Relaxed structures: NiCo2Al6

In NiCo2Al6 at 4 GPa, every Ni atom was replaced by Rh, Ag or Ir. Each began in the structure of NiCo2Al6, and the atoms and the lattice relaxed at 4 GPa within its symmetry.

RhCo2Al6 (P4/mmm), at 4 GPa, relaxed in PBE (VASP):
{"group": "P4/mmm", "cell": {"a": 4.115, "c": 8.064}, "sites": [["Al", "2e", 0, 0.5, 0.5], ["Al", "4i", 0, 0.5, 0.176], ["Co", "2g", 0, 0, 0.3395], ["Rh", "1a", 0, 0, 0]]}

AgCo2Al6 (P4/mmm), at 4 GPa, relaxed in PBE (VASP):
{"group": "P4/mmm", "cell": {"a": 4.124, "c": 8.351}, "sites": [["Ag", "1a", 0, 0, 0], ["Al", "2e", 0, 0.5, 0.5], ["Al", "4i", 0, 0.5, 0.1894], ["Co", "2g", 0, 0, 0.3395]]}
